Relaxed structures: Pb6SnSSe6

In Pb6SnSSe6, every Pb atom was replaced by Ge or Cd. Each began in the structure of Pb6SnSSe6, and the atoms and the lattice relaxed within its symmetry.

Pb6SnSSe6 (R3m), relaxed in r2SCAN:
{"group": "R3m", "cell": {"a": 4.332, "c": 74.291}, "sites": [["Pb", "3a", 0, 0, 0.0016], ["Pb", "3a", 0, 0, 0.2865], ["Pb", "3a", 0, 0, 0.4284], ["Pb", "3a", 0, 0, 0.5714], ["Pb", "3a", 0, 0, 0.7133], ["Pb", "3a", 0, 0, 0.8563], ["S", "3a", 0, 0, 0.3575], ["Se", "3a", 0, 0, 0.071], ["Se", "3a", 0, 0, 0.2138], ["Se", "3a", 0, 0, 0.4986], ["Se", "3a", 0, 0, 0.6441], ["Se", "3a", 0, 0, 0.7862], ["Se", "3a", 0, 0, 0.9289], ["Sn", "3a", 0, 0, 0.1424]]}

Pb6SnSSe6 (R3m), relaxed in PBEsol0:
{"group": "R3m", "cell": {"a": 4.279, "c": 73.419}, "sites": [["Pb", "3a", 0, 0, 0.1437], ["Pb", "3a", 0, 0, 0.2867], ["Pb", "3a", 0, 0, 0.4286], ["Pb", "3a", 0, 0, 0.5716], ["Pb", "3a", 0, 0, 0.7135], ["Pb", "3a", 0, 0, 0.9983], ["S", "3a", 0, 0, 0.6425], ["Se", "3a", 0, 0, 0.0711], ["Se", "3a", 0, 0, 0.2138], ["Se", "3a", 0, 0, 0.356], ["Se", "3a", 0, 0, 0.5014], ["Se", "3a", 0, 0, 0.7861], ["Se", "3a", 0, 0, 0.9291], ["Sn", "3a", 0, 0, 0.8576]]}

Ge6SnSSe6 (R3m), relaxed in PBEsol0:
{"group": "R3m", "cell": {"a": 3.901, "c": 71.999}, "sites": [["Ge", "3a", 0, 0, 0.0013], ["Ge", "3a", 0, 0, 0.1425], ["Ge", "3a", 0, 0, 0.291], ["Ge", "3a", 0, 0, 0.429], ["Ge", "3a", 0, 0, 0.5775], ["Ge", "3a", 0, 0, 0.7152], ["S", "3a", 0, 0, 0.6409], ["Se", "3a", 0, 0, 0.0673], ["Se", "3a", 0, 0, 0.2161], ["Se", "3a", 0, 0, 0.3535], ["Se", "3a", 0, 0, 0.4945], ["Se", "3a", 0, 0, 0.781], ["Se", "3a", 0, 0, 0.9295], ["Sn", "3a", 0, 0, 0.8605]]}

Cd6SnSSe6 (R3m), unstable to distortion according to a learned potential, relaxed in r2SCAN:
{"group": "R3m", "cell": {"a": 4.028, "c": 69.107}, "sites": [["Cd", "3a", 0, 0, 0.0009], ["Cd", "3a", 0, 0, 0.2872], ["Cd", "3a", 0, 0, 0.4253], ["Cd", "3a", 0, 0, 0.5734], ["Cd", "3a", 0, 0, 0.7114], ["Cd", "3a", 0, 0, 0.8594], ["S", "3a", 0, 0, 0.3567], ["Se", "3a", 0, 0, 0.0691], ["Se", "3a", 0, 0, 0.2156], ["Se", "3a", 0, 0, 0.5018], ["Se", "3a", 0, 0, 0.6441], ["Se", "3a", 0, 0, 0.7829], ["Se", "3a", 0, 0, 0.9299], ["Sn", "3a", 0, 0, 0.1423]]}

Cd6SnSSe6 (R3m), held on the lattice of Pb6SnSSe6, relaxed in PBEsol:
{"group": "R3m", "cell": {"a": 4.278, "c": 73.383}, "sites": [["Cd", "3a", 0, 0, 0.2806], ["Cd", "3a", 0, 0, 0.4205], ["Cd", "3a", 0, 0, 0.5665], ["Cd", "3a", 0, 0, 0.7055], ["Cd", "3a", 0, 0, 0.853], ["Cd", "3a", 0, 0, 0.9949], ["S", "3a", 0, 0, 0.3631], ["Se", "3a", 0, 0, 0.0749], ["Se", "3a", 0, 0, 0.2207], ["Se", "3a", 0, 0, 0.5072], ["Se", "3a", 0, 0, 0.6495], ["Se", "3a", 0, 0, 0.7878], ["Se", "3a", 0, 0, 0.935], ["Sn", "3a", 0, 0, 0.1407]]}
